Computed properties of AlTi2NbN4 (R3m)

This crystal was built from CrV2NbN4 (R3m; itself made from NbN by substitution) by replacing V by Ti, then replacing Cr by Al.

Structure relaxed by r2SCAN in the program VASP. Relaxed separately: the machine-learned potential SevenNet-0.

Computing times, on virtual CPUs of a shared Intel Xeon server
Method | k-points | One run
r2SCAN (VASP) | 13×13×13 | 2.9 min on 8 CPUs
TASK (VASP) | 13×13×13 | 17 min on 8 CPUs
TPSS (VASP) | 13×13×13 | 4.2 min on 6 CPUs
SevenNet-0 | n/a | under 1 s on 1 CPU
One run is the wall time to compute the 8-atom cell from scratch, at fixed geometry with those k-points, plus any analysis of its bands, orbitals and charges, which differs between methods.

The density of states is a broadened average over interpolated bands, and can be 20% or more from the value at the Fermi level itself.

The crystal is trigonal (R3m). Its primitive cell in extended XYZ format, in Å:
8
Lattice="1.4783 2.5606 0 -1.4783 2.5606 0 0 -1.7071 10.0731" pbc="T T T"
N 0 3.414 10.025
N 0 0 7.782
N 0 1.707 4.907
N 0 3.414 2.468
Ti 0 0 3.697
Ti 0 1.707 1.272
Al 0 1.707 8.884
Nb 0 3.414 6.295

Property | Method and value
Formation energy (eV/atom) | r2SCAN gives −1.619, SevenNet-0 gives −1.419
Volume per atom (Å³) | r2SCAN gives 9.53, SevenNet-0 gives 9.79
Bulk modulus (GPa) | SevenNet-0 gives 278
Density of states at E_F (states/eV per atom) | r2SCAN gives 0.28

It has no band gap in r2SCAN, and the states at the Fermi level are mainly Ti d and Nb d.

At 0 K, SevenNet-0 finds no imaginary vibration in a supercell of 32 atoms.